Relaxed structures: TaRhCoCu

In TaRhCoCu, every Co atom was replaced by Ru, Ag or Pt. Each began in the structure of TaRhCoCu, and the atoms and the lattice relaxed within its symmetry.

TaRhCoCu (F-43m), relaxed in AM05 (VASP):
{"group": "F-43m", "cell": {"a": 5.931}, "sites": [["Co", "4c", 0.25, 0.25, 0.25], ["Cu", "4b", 0, 0, 0.5], ["Rh", "4d", 0.25, 0.25, 0.75], ["Ta", "4a", 0, 0, 0]]}

TaRhCoCu (F-43m), relaxed in OFR2 (VASP):
{"group": "F-43m", "cell": {"a": 5.944}, "sites": [["Co", "4c", 0.25, 0.25, 0.25], ["Cu", "4b", 0, 0, 0.5], ["Rh", "4d", 0.25, 0.25, 0.75], ["Ta", "4a", 0, 0, 0]]}

TaRhCoCu (F-43m), relaxed in r2SCAN+rVV10 (our DFT code):
{"group": "F-43m", "cell": {"a": 5.943}, "sites": [["Co", "4c", 0.25, 0.25, 0.25], ["Cu", "4b", 0, 0, 0.5], ["Rh", "4d", 0.25, 0.25, 0.75], ["Ta", "4a", 0, 0, 0]]}

TaRhCoCu (F-43m), relaxed in HISS (our DFT code):
{"group": "F-43m", "cell": {"a": 5.935}, "sites": [["Co", "4c", 0.25, 0.25, 0.25], ["Cu", "4b", 0, 0, 0.5], ["Rh", "4d", 0.25, 0.25, 0.75], ["Ta", "4a", 0, 0, 0]]}

TaRhCoCu (F-43m), relaxed in WC (SIESTA):
{"group": "F-43m", "cell": {"a": 5.955}, "sites": [["Co", "4c", 0.25, 0.25, 0.25], ["Cu", "4b", 0, 0, 0.5], ["Rh", "4d", 0.25, 0.25, 0.75], ["Ta", "4a", 0, 0, 0]]}

TaRhRuCu (F-43m), unstable to distortion according to a learned potential, relaxed in PBEsol (our DFT code):
{"group": "F-43m", "cell": {"a": 6.072}, "sites": [["Cu", "4b", 0, 0, 0.5], ["Rh", "4d", 0.25, 0.25, 0.75], ["Ru", "4c", 0.25, 0.25, 0.25], ["Ta", "4a", 0, 0, 0]]}

TaRhRuCu (F-43m), unstable to distortion according to a learned potential, relaxed in AM05 (VASP):
{"group": "F-43m", "cell": {"a": 6.062}, "sites": [["Cu", "4b", 0, 0, 0.5], ["Rh", "4d", 0.25, 0.25, 0.75], ["Ru", "4c", 0.25, 0.25, 0.25], ["Ta", "4a", 0, 0, 0]]}

TaRhRuCu (F-43m), unstable to distortion according to a learned potential, relaxed in OFR2 (VASP):
{"group": "F-43m", "cell": {"a": 6.082}, "sites": [["Cu", "4b", 0, 0, 0.5], ["Rh", "4d", 0.25, 0.25, 0.75], ["Ru", "4c", 0.25, 0.25, 0.25], ["Ta", "4a", 0, 0, 0]]}

TaRhRuCu (F-43m), unstable to distortion according to a learned potential, relaxed in r2SCAN+rVV10 (our DFT code):
{"group": "F-43m", "cell": {"a": 6.081}, "sites": [["Cu", "4b", 0, 0, 0.5], ["Rh", "4d", 0.25, 0.25, 0.75], ["Ru", "4c", 0.25, 0.25, 0.25], ["Ta", "4a", 0, 0, 0]]}

TaRhRuCu (F-43m), unstable to distortion according to a learned potential, relaxed in HSE06 (our DFT code):
{"group": "F-43m", "cell": {"a": 6.095}, "sites": [["Cu", "4b", 0, 0, 0.5], ["Rh", "4d", 0.25, 0.25, 0.75], ["Ru", "4c", 0.25, 0.25, 0.25], ["Ta", "4a", 0, 0, 0]]}

TaRhRuCu (F-43m), unstable to distortion according to a learned potential, relaxed in HISS (our DFT code):
{"group": "F-43m", "cell": {"a": 6.077}, "sites": [["Cu", "4b", 0, 0, 0.5], ["Rh", "4d", 0.25, 0.25, 0.75], ["Ru", "4c", 0.25, 0.25, 0.25], ["Ta", "4a", 0, 0, 0]]}

TaRhRuCu (F-43m), unstable to distortion according to a learned potential, relaxed in WC (SIESTA):
{"group": "F-43m", "cell": {"a": 6.092}, "sites": [["Cu", "4b", 0, 0, 0.5], ["Rh", "4d", 0.25, 0.25, 0.75], ["Ru", "4c", 0.25, 0.25, 0.25], ["Ta", "4a", 0, 0, 0]]}

TaRhAgCu (F-43m), unstable to distortion according to a learned potential, relaxed in PBEsol (our DFT code):
{"group": "F-43m", "cell": {"a": 6.194}, "sites": [["Ag", "4c", 0.25, 0.25, 0.25], ["Cu", "4b", 0, 0, 0.5], ["Rh", "4d", 0.25, 0.25, 0.75], ["Ta", "4a", 0, 0, 0]]}

TaRhAgCu (F-43m), unstable to distortion according to a learned potential, relaxed in AM05 (VASP):
{"group": "F-43m", "cell": {"a": 6.185}, "sites": [["Ag", "4c", 0.25, 0.25, 0.25], ["Cu", "4b", 0, 0, 0.5], ["Rh", "4d", 0.25, 0.25, 0.75], ["Ta", "4a", 0, 0, 0]]}

TaRhAgCu (F-43m), unstable to distortion according to a learned potential, relaxed in OFR2 (VASP):
{"group": "F-43m", "cell": {"a": 6.201}, "sites": [["Ag", "4c", 0.25, 0.25, 0.25], ["Cu", "4b", 0, 0, 0.5], ["Rh", "4d", 0.25, 0.25, 0.75], ["Ta", "4a", 0, 0, 0]]}

TaRhAgCu (F-43m), unstable to distortion according to a learned potential, relaxed in r2SCAN+rVV10 (our DFT code):
{"group": "F-43m", "cell": {"a": 6.204}, "sites": [["Ag", "4c", 0.25, 0.25, 0.25], ["Cu", "4b", 0, 0, 0.5], ["Rh", "4d", 0.25, 0.25, 0.75], ["Ta", "4a", 0, 0, 0]]}

TaRhAgCu (F-43m), unstable to distortion according to a learned potential, relaxed in HSE06 (our DFT code):
{"group": "F-43m", "cell": {"a": 6.235}, "sites": [["Ag", "4c", 0.25, 0.25, 0.25], ["Cu", "4b", 0, 0, 0.5], ["Rh", "4d", 0.25, 0.25, 0.75], ["Ta", "4a", 0, 0, 0]]}

TaRhAgCu (F-43m), unstable to distortion according to a learned potential, relaxed in HISS (our DFT code):
{"group": "F-43m", "cell": {"a": 6.22}, "sites": [["Ag", "4c", 0.25, 0.25, 0.25], ["Cu", "4b", 0, 0, 0.5], ["Rh", "4d", 0.25, 0.25, 0.75], ["Ta", "4a", 0, 0, 0]]}

TaRhAgCu (F-43m), unstable to distortion according to a learned potential, relaxed in WC (SIESTA):
{"group": "F-43m", "cell": {"a": 6.211}, "sites": [["Ag", "4c", 0.25, 0.25, 0.25], ["Cu", "4b", 0, 0, 0.5], ["Rh", "4d", 0.25, 0.25, 0.75], ["Ta", "4a", 0, 0, 0]]}

TaRhPtCu (F-43m), unstable to distortion according to a learned potential, relaxed in PBEsol (our DFT code):
{"group": "F-43m", "cell": {"a": 6.141}, "sites": [["Cu", "4b", 0, 0, 0.5], ["Pt", "4c", 0.25, 0.25, 0.25], ["Rh", "4d", 0.25, 0.25, 0.75], ["Ta", "4a", 0, 0, 0]]}

TaRhPtCu (F-43m), unstable to distortion according to a learned potential, relaxed in AM05 (VASP):
{"group": "F-43m", "cell": {"a": 6.131}, "sites": [["Cu", "4b", 0, 0, 0.5], ["Pt", "4c", 0.25, 0.25, 0.25], ["Rh", "4d", 0.25, 0.25, 0.75], ["Ta", "4a", 0, 0, 0]]}

TaRhPtCu (F-43m), unstable to distortion according to a learned potential, relaxed in OFR2 (VASP):
{"group": "F-43m", "cell": {"a": 6.148}, "sites": [["Cu", "4b", 0, 0, 0.5], ["Pt", "4c", 0.25, 0.25, 0.25], ["Rh", "4d", 0.25, 0.25, 0.75], ["Ta", "4a", 0, 0, 0]]}

TaRhPtCu (F-43m), unstable to distortion according to a learned potential, relaxed in r2SCAN+rVV10 (our DFT code):
{"group": "F-43m", "cell": {"a": 6.148}, "sites": [["Cu", "4b", 0, 0, 0.5], ["Pt", "4c", 0.25, 0.25, 0.25], ["Rh", "4d", 0.25, 0.25, 0.75], ["Ta", "4a", 0, 0, 0]]}

TaRhPtCu (F-43m), unstable to distortion according to a learned potential, relaxed in HSE06 (our DFT code):
{"group": "F-43m", "cell": {"a": 6.162}, "sites": [["Cu", "4b", 0, 0, 0.5], ["Pt", "4c", 0.25, 0.25, 0.25], ["Rh", "4d", 0.25, 0.25, 0.75], ["Ta", "4a", 0, 0, 0]]}

TaRhPtCu (F-43m), unstable to distortion according to a learned potential, relaxed in HISS (our DFT code):
{"group": "F-43m", "cell": {"a": 6.144}, "sites": [["Cu", "4b", 0, 0, 0.5], ["Pt", "4c", 0.25, 0.25, 0.25], ["Rh", "4d", 0.25, 0.25, 0.75], ["Ta", "4a", 0, 0, 0]]}

TaRhPtCu (F-43m), unstable to distortion according to a learned potential, relaxed in WC (SIESTA):
{"group": "F-43m", "cell": {"a": 6.157}, "sites": [["Cu", "4b", 0, 0, 0.5], ["Pt", "4c", 0.25, 0.25, 0.25], ["Rh", "4d", 0.25, 0.25, 0.75], ["Ta", "4a", 0, 0, 0]]}

TaRhAgCu (F-43m), held on the lattice of TaRhCoCu, relaxed in r2SCAN (our DFT code):
{"group": "F-43m", "cell": {"a": 5.961}, "sites": [["Ag", "4c", 0.25, 0.25, 0.25], ["Cu", "4b", 0, 0, 0.5], ["Rh", "4d", 0.25, 0.25, 0.75], ["Ta", "4a", 0, 0, 0]]}

TaRhAgCu (F-43m), held on the lattice of TaRhCoCu, relaxed in PBEsol (our DFT code):
{"group": "F-43m", "cell": {"a": 5.939}, "sites": [["Ag", "4c", 0.25, 0.25, 0.25], ["Cu", "4b", 0, 0, 0.5], ["Rh", "4d", 0.25, 0.25, 0.75], ["Ta", "4a", 0, 0, 0]]}

TaRhAgCu (F-43m), held on the lattice of TaRhCoCu, relaxed in AM05 (VASP):
{"group": "F-43m", "cell": {"a": 5.931}, "sites": [["Ag", "4c", 0.25, 0.25, 0.25], ["Cu", "4b", 0, 0, 0.5], ["Rh", "4d", 0.25, 0.25, 0.75], ["Ta", "4a", 0, 0, 0]]}

TaRhAgCu (F-43m), held on the lattice of TaRhCoCu, relaxed in OFR2 (VASP):
{"group": "F-43m", "cell": {"a": 5.944}, "sites": [["Ag", "4c", 0.25, 0.25, 0.25], ["Cu", "4b", 0, 0, 0.5], ["Rh", "4d", 0.25, 0.25, 0.75], ["Ta", "4a", 0, 0, 0]]}

TaRhAgCu (F-43m), held on the lattice of TaRhCoCu, relaxed in r2SCAN+rVV10 (our DFT code):
{"group": "F-43m", "cell": {"a": 5.943}, "sites": [["Ag", "4c", 0.25, 0.25, 0.25], ["Cu", "4b", 0, 0, 0.5], ["Rh", "4d", 0.25, 0.25, 0.75], ["Ta", "4a", 0, 0, 0]]}

TaRhAgCu (F-43m), held on the lattice of TaRhCoCu, relaxed in HSE06 (our DFT code):
{"group": "F-43m", "cell": {"a": 5.956}, "sites": [["Ag", "4c", 0.25, 0.25, 0.25], ["Cu", "4b", 0, 0, 0.5], ["Rh", "4d", 0.25, 0.25, 0.75], ["Ta", "4a", 0, 0, 0]]}

TaRhAgCu (F-43m), held on the lattice of TaRhCoCu, relaxed in HISS (our DFT code):
{"group": "F-43m", "cell": {"a": 5.935}, "sites": [["Ag", "4c", 0.25, 0.25, 0.25], ["Cu", "4b", 0, 0, 0.5], ["Rh", "4d", 0.25, 0.25, 0.75], ["Ta", "4a", 0, 0, 0]]}

TaRhAgCu (F-43m), held on the lattice of TaRhCoCu, relaxed in WC (SIESTA):
{"group": "F-43m", "cell": {"a": 5.955}, "sites": [["Ag", "4c", 0.25, 0.25, 0.25], ["Cu", "4b", 0, 0, 0.5], ["Rh", "4d", 0.25, 0.25, 0.75], ["Ta", "4a", 0, 0, 0]]}
